Crystal record: Mg2Hg4S3Te3 (P3m1)

This crystal was modelled from Cd2Hg4S3Te3 (P3m1; itself made from HgTe by substitution) by replacing Cd by Mg.

We optimised the atoms and lattice with plane-wave PBEsol in VASP, keeping the symmetry. For comparison we relaxed it with the machine-learned potential PET-MAD-S 1.6.

Computing times, on virtual CPUs of a shared server
Method | k-points | One run
PBEsol (VASP) | 7×7×1 | 2.4 min on 1 CPU
PET-MAD-S 1.6 | n/a | under 1 s on 1 CPU
One run is the wall time to compute the 12-atom cell from scratch, at fixed geometry with those k-points, plus any analysis of its bands, orbitals and charges, which differs between methods.

The formation energy's elemental references include the S8 molecule.

Formation energy (eV/atom): PBEsol gives −0.482, PET-MAD-S 1.6 gives −0.605
Volume per atom (Å³): PBEsol gives 28.92, PET-MAD-S 1.6 gives 29.46
Bulk modulus (GPa): PET-MAD-S 1.6 gives 46

It has no band gap in PBEsol.

At 0 K, PET-MAD-S 1.6 finds no imaginary vibration in a supercell of 48 atoms.

data_Mg2Hg4S3Te3
_symmetry_space_group_name_H-M 'P3m1'
_symmetry_Int_Tables_number 156
_cell_length_a 4.34
_cell_length_b 4.34
_cell_length_c 21.273
_cell_angle_alpha 90
_cell_angle_beta 90
_cell_angle_gamma 120
loop_
_atom_site_label
_atom_site_fract_x
_atom_site_fract_y
_atom_site_fract_z
S1 0.6667 0.3333 0.5209
S2 0 0 0.3652
S3 0.3333 0.6667 0.224
Mg1 0.3333 0.6667 0.3394
Mg2 0.6667 0.3333 0.1973
Te1 0 0 0.8802
Te2 0.3333 0.6667 0.6947
Te3 0.6667 0.3333 0.0653
Hg1 0 0 0.0107
Hg2 0.3333 0.6667 0.8253
Hg3 0.6667 0.3333 0.6401
Hg4 0 0 0.4868